Relaxed structures from a DFT study of C on Se's site in As2Se3 (P21/c)

They can include metastable forms and reference structures, such as a clean host or a free molecule. Learned potentials proposed many of the starting structures, and made any amorphous part.

A periodic cell (As48CSe71), relaxed in r2SCAN+rVV10:
120
Lattice="0.1042 9.9959 12.0943 -0.1042 9.9959 -12.0943 -12.9675 9.9959 -0.0064" pbc="T T T"
Se -2.52 12.066 -10.584
Se -6.549 15.923 -10.26
As -11.372 18.04 -9.21
As -3.912 13.098 -8.846
Se -4.48 10.954 -7.894
Se -0.209 10.955 -7.877
Se -4.356 16.917 -7.592
Se -12.792 17.044 -7.486
Se -8.437 17.096 -7.469
Se -6.714 13.782 -7.23
Se -2.359 13.873 -7.132
As -6.041 11.734 -6.187
As -10.344 21.775 -6.172
As -1.693 11.798 -6.133
As -2.77 8.274 -5.884
As -11.393 18.279 -5.896
As -7.002 18.336 -5.891
Se -6.358 16.199 -4.969
Se -10.709 16.228 -4.862
Se -2.116 6.218 -4.847
Se -8.956 12.973 -4.574
Se -4.664 12.954 -4.57
Se -0.291 13.028 -4.553
Se -8.951 23.003 -4.568
Se -4.304 9.105 -4.18
Se -12.911 19.108 -4.177
Se -8.531 19.125 -4.172
C -3.308 17.605 -4.149
As -1.483 17.171 -3.382
As -4.649 16.367 -3.308
As -4.902 6.985 -3.198
As -0.54 6.992 -3.182
As -9.144 17.005 -3.189
As -10.385 11.978 -2.858
As -6.062 11.948 -2.833
As -1.675 11.981 -2.83
As -10.35 21.974 -2.848
As -6.045 21.992 -2.846
Se -10.948 14.099 -1.853
Se -2.31 4.129 -1.818
Se -6.664 14.059 -1.832
Se -2.226 14.082 -1.795
Se -10.939 24.079 -1.831
Se -5.847 17.813 -1.727
Se -6.315 7.994 -1.478
Se -1.951 7.996 -1.46
Se -10.575 18.002 -1.481
Se -0.148 1.225 -1.174
Se -8.838 11.164 -1.183
Se -4.453 11.198 -1.185
Se -0.111 11.176 -1.164
Se -2.037 18.101 -1.248
Se -8.78 21.189 -1.18
Se -4.463 21.19 -1.186
As -3.823 3.255 -0.112
As -8.176 13.209 -0.126
As -3.806 13.246 -0.131
As -12.463 13.265 -0.125
As -12.445 23.223 -0.112
As -8.146 23.236 -0.117
As -4.927 6.749 0.109
As -0.56 6.765 0.137
As -4.704 16.725 0.145
As -9.183 16.771 0.121
As -9.225 26.768 0.13
As -0.505 16.786 0.151
Se -8.581 8.826 1.186
Se -4.239 8.793 1.159
Se -12.902 18.798 1.217
Se -8.525 18.813 1.166
Se -4.236 18.807 1.225
Se -12.818 28.831 1.199
Se -11.082 12.032 1.486
Se -6.755 12.008 1.471
Se -2.426 12.025 1.48
Se -11.046 21.994 1.485
Se -6.738 22.008 1.475
Se -2.097 5.875 1.821
Se -10.697 15.908 1.834
Se -6.371 15.906 1.774
Se -1.983 15.938 1.916
Se -10.715 25.917 1.876
As -2.735 7.96 2.846
As -6.977 8.06 2.836
As -6.96 17.999 2.829
As -11.316 18.005 2.869
As -2.634 18.051 2.89
As -8.157 13.043 3.182
As -12.464 13.067 3.215
As -3.821 13.079 3.187
As -12.451 23.028 3.196
As -8.17 22.992 3.193
Se -8.726 10.933 4.203
Se -0.09 10.93 4.211
Se -4.425 10.971 4.185
Se -8.761 20.879 4.201
Se -12.728 16.949 4.56
Se -8.398 17.002 4.552
Se -4.048 17.041 4.602
Se -6.591 13.862 4.841
Se -10.88 13.834 4.878
Se -2.243 13.854 4.852
Se -10.884 23.809 4.872
As -5.946 11.817 5.895
As -1.613 11.799 5.913
As -10.262 21.75 5.923
As -2.79 8.083 6.038
As -11.474 18.195 6.249
As -7.036 18.24 6.173
Se -6.358 16.198 7.224
Se -10.819 16.171 7.31
Se -4.545 13.022 7.52
Se -0.211 13.028 7.518
Se -3.86 9.449 7.692
Se -0.141 9.086 7.843
Se -8.571 19.06 7.885
As -9.176 16.948 8.893
As -1.609 12.021 9.249
Se -6.532 14.101 10.26
Se -10.56 17.956 10.629

A periodic cell (As48CSe71, charge -1, atomic moments summing to 0.6 μB), relaxed in r2SCAN+rVV10:
120
Lattice="0.1042 9.9959 12.0943 -0.1042 9.9959 -12.0943 -12.9675 9.9959 -0.0064" pbc="T T T"
Se -2.493 12.08 -10.592
Se -6.453 15.896 -10.323
As -11.42 18.026 -9.283
As -3.88 13.121 -8.854
Se -4.467 10.982 -7.897
Se -0.151 10.999 -7.903
Se -12.836 17.041 -7.558
Se -8.416 16.982 -7.565
Se -6.699 13.824 -7.234
Se -2.328 13.886 -7.146
As -6.007 11.783 -6.186
As -1.646 11.802 -6.17
As -10.343 21.737 -6.175
As -6.923 18.204 -6.029
As -11.4 18.251 -5.977
As -2.755 8.284 -5.95
Se -6.152 16.174 -5
Se -2.097 6.237 -4.888
Se -10.758 16.198 -4.942
Se -8.971 12.996 -4.594
Se -4.619 13.001 -4.569
Se -0.271 13.035 -4.557
Se -8.937 22.946 -4.558
C -2.721 17.043 -4.485
Se -8.465 19.044 -4.335
Se -4.409 19.314 -4.336
Se -4.259 9.132 -4.22
Se -12.88 19.109 -4.235
As -1.088 16.943 -3.457
As -4.415 17.027 -3.482
As -9.075 16.932 -3.364
As -4.826 7.02 -3.2
As -0.517 7.007 -3.216
As -10.378 11.991 -2.861
As -6.043 11.989 -2.859
As -1.703 12.011 -2.861
As -6.017 21.981 -2.853
As -10.325 21.915 -2.833
Se -2.295 4.126 -1.852
Se -10.928 14.112 -1.862
Se -6.64 14.106 -1.867
Se -10.923 24.04 -1.851
Se -2.291 14.124 -1.843
Se -10.389 18 -1.603
Se -6.253 8.016 -1.489
Se -1.877 8.017 -1.474
Se -2.009 17.953 -1.425
Se -0.145 1.22 -1.197
Se -8.801 11.202 -1.198
Se -4.464 11.216 -1.194
Se -0.179 11.187 -1.164
Se -6.72 17.911 -1.231
Se -8.757 21.15 -1.154
Se -4.428 21.212 -1.193
As -3.796 3.271 -0.119
As -12.448 13.27 -0.142
As -8.153 13.254 -0.143
As -3.842 13.274 -0.146
As -12.446 23.23 -0.136
As -8.119 23.22 -0.125
As -8.816 16.99 -0.026
As -0.461 6.744 0.124
As -4.826 6.788 0.082
As -5.115 16.741 0.125
As -0.559 16.719 0.099
As -9.221 26.741 0.106
Se -12.876 28.783 1.122
Se -8.543 8.791 1.152
Se -4.191 8.827 1.155
Se -12.791 18.751 1.221
Se -4.341 18.781 1.164
Se -11.074 12.013 1.452
Se -6.747 12.02 1.452
Se -2.445 12.052 1.459
Se -8.903 18.853 1.46
Se -11.064 22 1.467
Se -6.699 22.021 1.474
Se -2.054 5.911 1.794
Se -10.874 15.676 1.826
Se -2.096 15.907 1.824
Se -10.721 25.897 1.84
Se -6.54 15.938 1.953
As -6.94 8 2.79
As -2.603 8.027 2.808
As -2.711 18.039 2.781
As -11.329 17.71 2.898
As -7.121 18.068 2.941
As -8.185 13.006 3.182
As -12.384 13.146 3.18
As -3.837 13.065 3.191
As -12.481 23.007 3.179
As -8.133 23.009 3.18
Se -8.714 10.88 4.203
Se -4.428 10.949 4.182
Se -0.099 10.9 4.195
Se -8.722 20.903 4.213
Se -4.011 6.993 4.525
Se -4.07 17.056 4.564
Se -8.417 17.002 4.694
Se 0.042 6.933 4.752
Se -10.907 23.797 4.838
Se -10.777 13.818 4.856
Se -6.62 13.827 4.855
Se -2.25 13.823 4.856
As -5.948 11.784 5.904
As -1.608 11.766 5.907
As -10.263 21.759 5.91
As -2.677 8.297 6.117
As -11.455 18.208 6.18
As -7.005 18.263 6.236
Se -6.303 16.213 7.248
Se -10.709 16.196 7.266
Se -4.543 13.023 7.503
Se -0.208 13.009 7.499
Se 0.03 9.052 7.908
Se -8.528 19.096 7.944
As -9.132 16.966 8.9
As -1.612 12.005 9.233
Se -6.52 14.093 10.249
Se -10.559 17.935 10.623

A periodic cell (As24CSe35, charge -1, atomic moments summing to 0.5 μB), relaxed in r2SCAN+rVV10:
60
Lattice="0 9.9959 0 0.1042 0 12.0943 12.9675 0 0.0064" pbc="T T T"
As 3.899 6.74 0.14
As 12.472 6.694 0.064
As 8.256 6.728 0.183
Se 0.182 8.761 1.091
Se 4.576 8.779 1.202
Se 8.804 8.772 1.289
Se 1.925 2.034 1.532
Se 6.27 2 1.544
Se 10.621 2.05 1.603
Se 6.704 5.848 1.885
Se 2.357 5.897 1.85
Se 11.014 5.893 1.901
As 1.755 8.026 2.793
As 6.108 7.949 2.892
As 10.446 8.005 2.927
As 4.849 3.035 3.24
As 0.541 3.124 3.235
As 9.246 3.182 3.287
Se 4.217 0.929 4.237
Se 8.652 1.045 4.255
Se 12.931 1.016 4.258
Se 4.628 6.97 4.57
Se 0.319 7.128 4.561
Se 9.17 7.04 4.754
Se 6.387 3.838 4.926
Se 2.119 3.885 4.91
Se 10.79 3.97 4.98
As 2.727 1.815 5.955
As 7.085 1.784 5.952
As 11.429 1.864 5.979
As 1.81 8.291 6.078
As 6.06 8.185 6.173
As 10.406 8.708 6.16
Se 6.73 6.159 7.244
Se 2.19 6.267 7.302
C 11.684 7.917 7.297
Se 4.167 2.988 7.568
Se 8.481 2.974 7.59
Se 12.795 3.086 7.601
Se 0.072 9.229 7.553
Se 4.537 9.044 7.895
Se 8.629 9.196 7.868
As 11.491 6.489 8.483
As 8.338 7.027 8.85
As 3.891 6.929 8.871
As 2.779 1.946 9.279
As 7.106 1.908 9.307
As 11.412 1.967 9.276
Se 6.524 4.035 10.309
Se 2.178 4.053 10.286
Se 10.767 4.025 10.37
Se 11.159 7.83 10.568
Se 2.564 7.928 10.652
Se 6.879 7.866 10.677
Se 12.977 1.152 10.933
Se 8.664 1.107 10.983
Se 4.324 1.161 10.967
As 0.638 3.21 11.986
As 4.992 3.216 12.011
As 9.276 3.16 12.067

A periodic cell (As24CSe35), relaxed in HSE06:
60
Lattice="0 9.9959 0 0.1042 0 12.0943 12.9675 0 0.0064" pbc="T T T"
As 3.812 6.743 0.134
As 8.279 6.684 0.135
As 12.478 6.736 0.177
Se 0.163 8.774 1.22
Se 4.436 8.777 1.186
Se 8.769 8.761 1.186
Se 1.938 1.994 1.503
Se 6.251 2.001 1.471
Se 10.575 2.057 1.525
Se 2.314 5.893 1.85
Se 6.61 5.92 1.756
Se 10.972 5.891 1.892
As 6.061 8.011 2.801
As 1.73 7.984 2.87
As 10.279 7.965 2.873
As 0.569 3.05 3.203
As 4.839 3.001 3.169
As 9.206 3.115 3.233
Se 4.26 0.913 4.197
Se 8.63 1.006 4.206
Se 12.904 0.973 4.219
Se 8.769 6.939 4.496
Se 0.313 6.971 4.562
Se 4.709 7.057 4.586
Se 6.382 3.786 4.834
Se 2.135 3.791 4.873
Se 10.767 3.868 4.922
As 2.752 1.738 5.907
As 7.044 1.754 5.871
As 11.413 1.811 5.937
As 10.24 8.049 6.054
As 6.077 8.264 6.204
As 1.548 8.16 6.275
Se 6.785 6.158 7.106
Se 2.273 6.144 7.29
Se 4.156 2.91 7.521
Se 8.416 2.91 7.519
Se 12.812 2.992 7.539
Se 9.223 9.406 7.72
Se 4.522 9.006 7.895
Se 12.867 8.989 7.854
C 9.824 7.567 7.953
As 11.619 7.106 8.722
As 8.469 6.333 8.77
As 3.886 6.91 8.883
As 2.766 1.9 9.233
As 7.052 1.904 9.26
As 11.454 1.96 9.261
Se 2.196 3.992 10.252
Se 6.461 3.991 10.264
Se 10.887 4.029 10.331
Se 7.267 7.732 10.347
Se 2.513 7.895 10.61
Se 4.308 1.114 10.905
Se 8.663 1.144 10.894
Se 13.012 1.153 10.916
Se 11.076 8.024 10.856
As 0.681 3.183 11.963
As 4.942 3.155 11.952
As 9.304 3.184 11.959

A periodic cell (As24CSe35, charge -2), relaxed in HSE06:
60
Lattice="0 9.9959 0 0.1042 0 12.0943 12.9675 0 0.0064" pbc="T T T"
As 12.505 6.648 0.147
As 7.872 6.705 0.121
Se 0.199 8.647 1.222
Se 8.588 8.725 1.18
Se 1.942 2.017 1.486
Se 6.316 2.043 1.492
Se 10.604 2.092 1.522
Se 4.124 8.785 1.451
Se 10.87 5.907 1.806
Se 2.09 5.612 1.892
Se 6.456 5.892 1.918
As 10.255 8.01 2.778
As 1.634 7.655 2.925
As 5.866 7.979 2.941
As 4.882 3.016 3.2
As 0.634 3.155 3.188
As 9.262 3.146 3.262
Se 4.324 0.909 4.229
Se 8.66 1.031 4.226
Se 12.974 1.014 4.201
Se 8.943 7.04 4.551
Se 4.61 6.911 4.673
Se 12.998 6.998 4.722
Se 2.244 3.797 4.847
Se 6.397 3.855 4.875
Se 10.809 3.898 4.951
As 2.763 1.726 5.906
As 7.115 1.822 5.913
As 11.483 1.813 5.914
As 6.159 8.175 6.137
As 1.532 8.212 6.161
As 10.292 8.31 6.206
Se 2.282 6.196 7.211
Se 6.996 6.217 7.17
Se 4.167 2.89 7.536
Se 8.481 3.041 7.527
Se 12.858 3.004 7.541
C 10.375 7.06 7.622
Se 8.504 9.432 7.572
Se 4.601 9.024 7.797
Se 0.114 9.012 7.907
As 11.978 6.889 8.586
As 8.776 7.219 8.594
As 3.982 6.915 8.722
As 7.164 1.937 9.233
As 11.475 1.962 9.238
As 2.811 1.869 9.271
Se 2.248 3.984 10.25
Se 6.519 4.02 10.253
Se 10.874 4.052 10.27
Se 2.703 7.921 10.511
Se 11.171 7.854 10.702
Se 4.386 1.116 10.93
Se 8.742 1.179 10.89
Se 12.993 1.168 10.935
Se 6.326 7.799 10.853
As 0.705 3.223 11.953
As 5.013 3.179 11.953
As 9.329 3.231 11.956
As 4.316 6.95 12.054

A periodic cell (As24CSe35, charge -1, net moment 1 μB), relaxed in HSE06:
60
Lattice="0 9.9959 0 0.1042 0 12.0943 12.9675 0 0.0064" pbc="T T T"
As 12.533 6.646 0.13
As 7.874 6.697 0.13
Se 0.18 8.665 1.202
Se 8.623 8.719 1.172
Se 1.941 2.02 1.485
Se 6.307 2.052 1.487
Se 10.594 2.103 1.518
Se 4.117 8.787 1.458
Se 10.895 5.898 1.778
Se 2.06 5.642 1.858
Se 6.467 5.908 1.941
As 10.3 8.007 2.749
As 1.62 7.678 2.903
As 5.888 8.017 2.92
As 4.865 3.007 3.194
As 0.626 3.141 3.189
As 9.251 3.151 3.255
Se 4.324 0.903 4.227
Se 8.644 1.033 4.206
Se 12.967 1.006 4.199
Se 8.98 7.029 4.538
Se 4.653 6.965 4.689
Se 12.996 6.974 4.723
Se 2.228 3.792 4.855
Se 6.386 3.829 4.878
Se 10.806 3.886 4.947
As 2.766 1.726 5.907
As 7.101 1.801 5.903
As 11.476 1.806 5.91
As 10.318 8.33 6.108
As 1.526 8.191 6.155
As 6.157 8.196 6.157
Se 7.007 6.203 7.145
Se 2.26 6.192 7.225
Se 4.168 2.888 7.537
Se 8.479 2.989 7.531
Se 12.848 2.988 7.541
C 10.385 7.122 7.627
Se 8.712 9.363 7.702
Se 4.612 9.005 7.826
Se 0.069 9.025 7.883
As 12.015 6.952 8.623
As 8.714 7.126 8.623
As 3.971 6.893 8.74
As 2.807 1.872 9.272
As 7.129 1.944 9.256
As 11.452 1.983 9.25
Se 2.244 3.985 10.248
Se 6.498 4.032 10.249
Se 10.857 4.078 10.269
Se 2.713 7.922 10.523
Se 11.171 7.899 10.681
Se 4.379 1.122 10.937
Se 8.711 1.197 10.913
Se 12.972 1.179 10.939
Se 6.34 7.813 10.867
As 0.704 3.225 11.953
As 4.993 3.188 11.956
As 9.318 3.251 11.962
As 4.314 6.944 12.069

A periodic cell (As24CSe35), relaxed in DD-RSH-CAM:
60
Lattice="0 9.9959 0 0.1042 0 12.0943 12.9675 0 0.0064" pbc="T T T"
As 3.813 6.745 0.136
As 8.28 6.686 0.135
As 12.479 6.738 0.179
Se 0.163 8.776 1.221
Se 4.435 8.779 1.189
Se 8.77 8.762 1.187
Se 1.937 1.993 1.503
Se 6.25 2 1.47
Se 10.574 2.055 1.524
Se 6.611 5.921 1.756
Se 2.315 5.895 1.85
Se 10.973 5.892 1.893
As 6.061 8.011 2.801
As 1.73 7.985 2.87
As 10.278 7.964 2.875
As 4.84 3.002 3.168
As 0.571 3.05 3.202
As 9.207 3.115 3.232
Se 4.259 0.915 4.197
Se 8.629 1.008 4.206
Se 12.905 0.975 4.219
Se 8.769 6.937 4.497
Se 0.314 6.969 4.562
Se 4.71 7.055 4.586
Se 6.382 3.788 4.832
Se 2.135 3.792 4.872
Se 10.768 3.867 4.92
As 2.751 1.74 5.906
As 7.043 1.757 5.871
As 11.414 1.812 5.935
As 10.238 8.048 6.056
As 6.075 8.264 6.205
As 1.548 8.156 6.276
Se 6.787 6.159 7.106
Se 2.275 6.142 7.289
Se 4.155 2.912 7.52
Se 8.415 2.911 7.519
Se 12.811 2.992 7.539
Se 9.223 9.405 7.721
Se 4.522 9.005 7.897
Se 12.866 8.987 7.854
C 9.823 7.567 7.954
As 11.616 7.109 8.725
As 8.467 6.335 8.769
As 3.885 6.91 8.884
As 2.767 1.899 9.232
As 7.053 1.903 9.259
As 11.455 1.959 9.26
Se 2.196 3.99 10.252
Se 6.461 3.989 10.263
Se 10.887 4.027 10.331
Se 7.267 7.732 10.348
Se 2.514 7.897 10.611
Se 4.309 1.113 10.903
Se 8.663 1.142 10.891
Se 13.013 1.153 10.914
Se 11.077 8.027 10.859
As 0.681 3.182 11.962
As 4.942 3.153 11.951
As 9.305 3.181 11.957

A periodic cell (As24CSe35, charge -2), relaxed in DD-RSH-CAM:
60
Lattice="0 9.9959 0 0.1042 0 12.0943 12.9675 0 0.0064" pbc="T T T"
As 12.507 6.649 0.148
As 7.871 6.707 0.12
Se 0.199 8.647 1.223
Se 8.588 8.726 1.181
Se 1.941 2.016 1.485
Se 6.315 2.042 1.492
Se 10.602 2.091 1.521
Se 4.123 8.784 1.452
Se 10.87 5.908 1.807
Se 2.091 5.616 1.892
Se 6.454 5.895 1.916
As 10.253 8.009 2.78
As 1.634 7.658 2.925
As 5.864 7.978 2.943
As 4.884 3.017 3.2
As 0.636 3.156 3.187
As 9.264 3.145 3.261
Se 4.324 0.911 4.228
Se 8.659 1.032 4.225
Se 12.976 1.016 4.201
Se 8.946 7.038 4.554
Se 4.612 6.907 4.675
Se 12.998 6.999 4.722
Se 2.245 3.798 4.846
Se 6.397 3.856 4.874
Se 10.809 3.898 4.95
As 2.763 1.727 5.904
As 7.115 1.824 5.912
As 11.484 1.814 5.912
As 6.16 8.173 6.139
As 1.533 8.209 6.162
As 10.29 8.309 6.21
Se 2.284 6.195 7.212
Se 6.997 6.216 7.173
Se 4.165 2.89 7.535
Se 8.48 3.042 7.527
Se 12.858 3.005 7.541
C 10.373 7.057 7.622
Se 8.496 9.433 7.57
Se 4.603 9.022 7.798
Se 0.115 9.009 7.907
As 11.974 6.891 8.587
As 8.775 7.223 8.594
As 3.98 6.915 8.724
As 7.165 1.936 9.232
As 11.476 1.962 9.237
As 2.812 1.868 9.27
Se 2.248 3.981 10.249
Se 6.519 4.018 10.254
Se 10.875 4.051 10.27
Se 2.703 7.923 10.513
Se 11.172 7.854 10.704
Se 4.387 1.115 10.929
Se 8.743 1.179 10.889
Se 12.993 1.168 10.933
Se 6.327 7.799 10.851
As 0.706 3.221 11.951
As 5.013 3.176 11.952
As 9.329 3.23 11.955
As 4.317 6.952 12.054

A periodic cell (As24CSe35, charge -1, net moment 1 μB), relaxed in DD-RSH-CAM:
60
Lattice="0 9.9959 0 0.1042 0 12.0943 12.9675 0 0.0064" pbc="T T T"
As 12.535 6.646 0.129
As 7.874 6.699 0.129
Se 0.18 8.666 1.202
Se 8.624 8.719 1.174
Se 1.94 2.019 1.484
Se 6.306 2.05 1.487
Se 10.592 2.102 1.517
Se 4.116 8.787 1.459
Se 10.896 5.899 1.777
Se 2.062 5.645 1.857
Se 6.465 5.909 1.939
As 10.298 8.005 2.751
As 1.62 7.68 2.902
As 5.887 8.016 2.921
As 4.866 3.008 3.193
As 0.628 3.141 3.189
As 9.253 3.151 3.254
Se 4.325 0.905 4.226
Se 8.643 1.034 4.206
Se 12.968 1.007 4.199
Se 8.983 7.026 4.542
Se 4.656 6.962 4.691
Se 12.995 6.974 4.722
Se 2.229 3.793 4.853
Se 6.386 3.831 4.876
Se 10.807 3.887 4.946
As 2.766 1.727 5.905
As 7.101 1.804 5.902
As 11.476 1.808 5.908
As 10.316 8.331 6.113
As 1.525 8.188 6.156
As 6.158 8.193 6.159
Se 7.008 6.202 7.148
Se 2.262 6.191 7.226
Se 4.166 2.888 7.536
Se 8.478 2.991 7.53
Se 12.847 2.989 7.54
C 10.383 7.119 7.627
Se 8.707 9.364 7.703
Se 4.614 9.002 7.827
Se 0.067 9.021 7.883
As 12.012 6.952 8.625
As 8.712 7.13 8.624
As 3.969 6.893 8.742
As 11.453 1.983 9.249
As 2.809 1.871 9.271
As 7.13 1.944 9.255
Se 2.243 3.982 10.248
Se 6.498 4.029 10.249
Se 10.857 4.077 10.269
Se 2.714 7.924 10.525
Se 11.173 7.903 10.681
Se 4.379 1.12 10.935
Se 8.712 1.197 10.912
Se 12.972 1.179 10.938
Se 6.341 7.814 10.865
As 0.702 3.224 11.953
As 4.993 3.185 11.955
As 9.318 3.25 11.962
As 4.315 6.946 12.07
